Computed properties of Sr4Ni3PtIn4 (Pm)

This crystal was built from SrPdIn (Pnma) by replacing 75% of the Pd by Ni in an ordered pattern, then replacing Pd by Pt.

How was it computed?
Structure relaxed by r2SCAN in the program VASP. Relaxed separately: PBEsol (VASP) and the machine-learned potential MACE-MPA-0.

Computing times, on virtual CPUs of a shared Intel Xeon server
Method | k-points | One run
r2SCAN (VASP) | 4×7×4 | not given
r2SCAN (GPAW) | 4×7×4 | 8.7 min on 8 CPUs
PBEsol (VASP) | 4×7×4 | not given
MACE-MPA-0 | n/a | under 1 s on 1 CPU
One run is the wall time to compute the 12-atom cell from scratch, at fixed geometry with those k-points, plus any analysis of its bands, orbitals and charges, which differs between methods.

The properties listed below are for a state with no moment on Ni. The density of states is a broadened average over interpolated bands, and can be 20% or more from the value at the Fermi level itself. The k-mesh alone can make changes of about 3% in the density of states, so its trend here is hardly resolved.

What does the calculation predict?
Formation energy (eV/atom): r2SCAN gives −0.417, PBEsol gives −0.375, MACE-MPA-0 gives −0.387
Volume per atom (Å³): r2SCAN gives 23.60, PBEsol gives 22.84, MACE-MPA-0 gives 24.25
Bulk modulus (GPa): MACE-MPA-0 gives 47
Density of states within 0.4 eV of E_F (states/eV per atom): r2SCAN gives 0.61, PBEsol gives 0.62

It has no band gap in r2SCAN.

What is known of its stability?
At 0 K, MACE-MPA-0 finds no imaginary vibration in a supercell of 24 atoms.

Where are the atoms?
The crystal is monoclinic (Pm). Its primitive cell in extended XYZ format, in Å:
12
Lattice="-0.0446 7.5329 0 0 0 -4.4966 -8.3619 0.005 0" pbc="T T T"
Sr -5.681 3.99 -1.124
Sr -2.707 3.562 -3.372
Sr -1.539 7.301 -3.372
Sr -6.9 0.259 -1.124
Pt -3.18 5.863 -1.124
Ni -5.202 1.588 -3.372
Ni -7.369 5.356 -3.372
Ni -1.019 2.18 -1.124
In -0.496 4.843 -1.124
In -7.85 2.673 -3.372
In -4.835 6.468 -3.372
In -3.661 1.146 -1.124